IrCoGa2 (P4/mmm)

The starting structure is a calculated one from the Alexandria database (agm001136359).

Method
Our DFT code relaxed the cell in r2SCAN, with our DFT code's soft PAW datasets, plane waves to 500 eV, Gaussian smearing of 0.1 eV. That geometry also served for the hybrid HSE06 (our DFT code). A copy was also relaxed with PBEsol (our DFT code).

Computing times, on virtual CPUs of a shared AMD EPYC server
Method | k-points | One run
r2SCAN (our DFT code) | 13×13×7 | 59 s on 1 CPU
r2SCAN (VASP) | 13×13×7 | not given
PBEsol (our DFT code) | 13×13×7 | 44 s on 1 CPU
r2SCAN+rVV10 (our DFT code) | 13×13×7 | 32 s on 1 CPU
OFR2 (VASP) | 13×13×7 | not given
HSE06 (our DFT code) | 12×12×7 | 46 s on 8 CPUs
HISS (our DFT code) | 12×12×7 | 44 s on 8 CPUs
PBEsol+DMFT (w2dynamics) | 12×12×6 | not given
One run is the wall time to compute the 4-atom cell from scratch, at fixed geometry with those k-points, plus any analysis of its bands, orbitals and charges, which differs between methods. DMFT's k-points and times are for primitive cells, which can have fewer atoms, and one run covers its bands and all the iterations of its loop.

r2SCAN tends to overstate a metal's moments. HSE06 tends to make a metal's bands too wide and its moments too large, so a GGA is often nearer to measurement. The density of states is a broadened average over interpolated bands, and can be 20% or more from the value at the Fermi level itself. Bulk IrCoGa2 was computed with parallel spins. At its relaxed geometry under PBEsol, one antiparallel start ends within 15 meV per magnetic atom, so the true order is left open. That test may not hold for r2SCAN, which finds much larger moments.

Structure
The crystal is tetragonal (P4/mmm). Its primitive cell in JSON:
{"lattice_angstrom": [[2.9414, 0.0, 0.0], [0.0, 2.9414, 0.0], [0.0, 0.0, 5.9054]], "species": ["Co", "Ga", "Ga", "Ir"], "fractional": [[0.0, 0.0, 0.0], [0.5, 0.5, 0.2315], [0.5, 0.5, 0.7685], [0.0, 0.0, 0.5]]}

Properties
Formation energy (eV/atom): r2SCAN gives −0.325, PBEsol gives −0.364
Spin moment per atom (μB): r2SCAN gives 0.15, HSE06 gives 0.25, PBEsol gives 0.06
Volume per atom (Å³): r2SCAN gives 12.77, PBEsol gives 12.63
Bulk modulus (GPa): PBEsol gives 216
Density of states at E_F (states/eV per atom): r2SCAN gives 0.29, HSE06 gives 0.20, PBEsol gives 0.41
Shear modulus (GPa): PBEsol gives 84

It has no band gap in r2SCAN, and the states at the Fermi level are mainly Co d and Ir d. It has none in HSE06 or HISS either. Dynamical mean-field theory (PBEsol+DMFT in w2dynamics; U = 7.3 eV and J = 0.88 eV on Co d) describes the paramagnet at 600 K. Such results depend on U and J. The paramagnet is a Fermi liquid. It has a mass enhancement of 1.5 and no large unscreened d moment.

Stability
At 0 K, PBEsol finds no imaginary vibration at the zone centre.